Orthorhombic Pt5Ni7 from first principles

Pt5Ni7 was modelled from Pt5Ni7 (P2) by relaxing it anew from a structure of space group C222.

Method
VASP relaxed the cell in PBEsol, with PBE PAW potentials (Ni, Pt), a 450 eV cutoff, Gaussian smearing of 0.1 eV. That geometry also served for EV93 (VASP). A copy was also relaxed with the machine-learned potential MACE-MPA-0.

Computing times, on virtual CPUs of a shared Intel Xeon server
Method | k-points | One run
PBEsol (VASP) | 8×8×4 | 2.5 min on 8 CPUs
EV93 (VASP) | 8×8×4 | 8.4 min on 2 CPUs
MACE-MPA-0 | n/a | under 1 s on 1 CPU
One run is the wall time to compute the 12-atom cell from scratch, at fixed geometry with those k-points, plus any analysis of its bands, orbitals and charges, which differs between methods.

EV93 is Engel and Vosko's GGA, whose exchange was fitted to atoms' potentials and not to energies. The density of states is a broadened average over interpolated bands, and can be 20% or more from the value at the Fermi level itself. The spins were started parallel, and another order may lie lower.

Structure
Orthorhombic, C222 (No. 21), with a = 5.168 Å, b = 7.412 Å, c = 7.881 Å
Ni 2a (0, 0, 0), 4i (0, 0, 0.340), 4k (1/4, 1/4, 0.503), 4k (1/4, 3/4, 0.171)
Pt 2b (0, 1/2, 0), 4j (0, 1/2, 0.338), 4k (1/4, 1/4, 0.170)

Properties
Formation energy (eV/atom): PBEsol gives −0.039, MACE-MPA-0 gives −0.041
Spin moment per atom (μB): PBEsol gives 0.49, EV93 gives 0.53
Volume per atom (Å³): PBEsol gives 12.58, MACE-MPA-0 gives 13.19
Bulk modulus (GPa): MACE-MPA-0 gives 219
Density of states within 0.4 eV of E_F (states/eV per atom): PBEsol gives 1.47, EV93 gives 1.32

It has no band gap in PBEsol, and the states at the Fermi level are mainly Ni d and Pt d.

Stability
At 0 K, MACE-MPA-0 finds no imaginary vibration in a supercell of 48 atoms. In PBEsol another structure, of space group P2, lies 17 meV/atom lower.